In2BPSb2 (Imm2)

In2BPSb2 was modelled from In2AlAsSb2 (Imm2; itself made from InSb by substitution) by replacing As by P, then replacing Al by B.

PBEsol: plane-wave DFT (VASP), gave the structure

Computing times, on virtual CPUs of a shared server
Method | k-points | One run
PBEsol (VASP) | 9×9×9 | 4.7 min on 1 CPU
One run is the wall time to compute the 6-atom cell from scratch, at fixed geometry with those k-points, plus any analysis of its bands, orbitals and charges, which differs between methods.

A machine-learned potential finds that this structure, once disturbed, distorts and gains at least 41 meV per atom. The density of states is a broadened average over interpolated bands, and can be 20% or more from the value at the Fermi level itself. The orbitals' densities at the program's own Fermi level add up to more than the PBEsol density of states. Two such values in three are over 10% too low, and some by half. The formation energy's elemental references include orthorhombic P.

The crystal is orthorhombic (Imm2). Its primitive cell in extended XYZ format, in Å:
6
Lattice="0 -3.9395 0 -4.1489 0 0 2.0745 -1.9697 -9.2651" pbc="T T T"
B -2.074 -1.97 -3.297
P -2.074 -3.939 -4.226
In 0 -3.939 -0.166
In 0 -3.939 -5.704
Sb 0 -1.97 -7.656
Sb 0 -1.97 -2.114

In PBEsol it is unstable against its elements.

Method | Formation energy (eV/atom) | Volume per atom (Å³) | Density of states at E_F (states/eV per atom)
PBEsol | 0.284 | 25.24 | 0.13

It has no band gap in PBEsol. The machine-learned potential MACE-MPA-0 has no result, as its cell changes shape by over a third as it relaxes.